Hexagonal Cs2RbCo3F9 from first principles

The starting structure is that of RbNiF3 (P63/mmc), with Ni replaced by Co, and the Rb on one of its sites replaced by Cs.

VASP relaxed the atoms and the lattice in PBE+U, with PBE PAW potentials (F, Co, Rb_sv, Cs_sv), a 520 eV cutoff, Gaussian smearing of 0.05 eV, U = 3.32 eV on Co d and 4×4×2 k-points along the computed cell's own vectors. The spins are collinear and spin–orbit coupling is left out, so no moment has an orbital part. An atom's moment is the part within a sphere round it, so the atoms' moments needn't add up to the cell's. In a test, such moments on V to Ni lay typically 0.2 to 0.4 μB from measured ordered moments. In a test, a search of spin orders like the one below ended with antiparallel spins for three in four known antiferromagnets, and with parallel ones for seven in eight ferromagnets.

Computing times, on virtual CPUs of a shared server
Method | k-points | Work | Runs | Total CPU time
PBE+U (VASP) | 4×4×2 | 1 cell of 30 atoms, relaxed | 11 | 38 h
A total includes any relaxation, mostly from another method's geometry, and further runs for band edges, spin states, other properties or references, whose cells and meshes can differ.

The PBE+U formation energy is against the pure elements, each relaxed by the same method but with no U on Co. It includes the fitted corrections of Wang et al. (2021) that the Materials Project uses: −0.462 eV for each F and −1.638 eV for each Co. In a test on known compounds, such values lay typically 0.05 eV per atom from measured enthalpies, and over 0.18 in one case of ten. It doesn't show whether the crystal is stable against other compounds.

Property | Method and value
Net spin moment of the 30-atom cell | PBE+U gives 12.00 μB
Formation energy | PBE+U gives −2.630 eV/atom
Volume | PBE+U gives 16.07 Å³ per atom

In PBE+U the state given has antiparallel spins that don't cancel, and a gap at the computed k-points. Its spins started with sizes of 4 μB on Co. The crystal was first relaxed from a start with parallel spins, and two other patterns of signs were then tried at that geometry. The lower lay 12 meV per atom of Co below the first state, so it was relaxed in its turn and was taken further. The first had parallel spins, with a net moment of 18.00 μB for this cell. An order that wasn't tried may lie lower. While the symmetry was kept, the lowest of these states had partly filled d levels and no gap. So it was relaxed again with no symmetry, which lets the d orbitals fill otherwise. That lowered it by 60 meV per atom, and gave the structure and values here. The orders weren't compared again. Any distortions of under 0.02 Å were then averaged out.

The crystal is hexagonal (P63/mmc). Its 30-atom cell in fractional coordinates:
a, b, c = 6.134, 6.134, 14.792 Å; α, β, γ = 90°, 90°, 120°
F 0.1634 0.3269 0.9184
F 0.6721 0.8356 0.9184
F 0.1634 0.8356 0.9184
F 0.8359 0.1632 0.4184
F 0.3271 0.1632 0.081
F 0.8359 0.6719 0.4184
F 0.3271 0.1632 0.4184
F 0.1634 0.3269 0.581
F 0.1634 0.8356 0.581
F 0.8359 0.1632 0.081
F 0.8359 0.6719 0.081
F 0.6721 0.8356 0.581
F 0.0459 0.5225 0.7497
F 0.5228 0.0457 0.2497
F 0.5228 0.4763 0.2497
F 0.4765 0.5225 0.7497
F 0.4765 0.9531 0.7497
F 0.9533 0.4763 0.2497
Co 0.6663 0.3327 0.1524
Co 0.3329 0.6661 0.6524
Co 0.3329 0.6661 0.8469
Co 0.6663 0.3327 0.3469
Co 0.9996 0.9994 0.9997
Co 0.9996 0.9994 0.4997
Rb 0.9996 0.9994 0.2497
Rb 0.9996 0.9994 0.7497
Cs 0.6663 0.3327 0.9026
Cs 0.3329 0.6661 0.4026
Cs 0.3329 0.6661 0.0967
Cs 0.6663 0.3327 0.5967

Spin moments in μB, in the same order of atoms:
PBE+U: 0.05 0.05 0.05 0.00 0.05 0.00 0.00 0.00 0.00 0.05 0.05 0.00 0.06 0.06 0.06 0.06 0.06 0.06 2.80 2.77 2.80 2.77 2.82 −2.78 0.00 0.00 0.00 0.00 0.00 0.00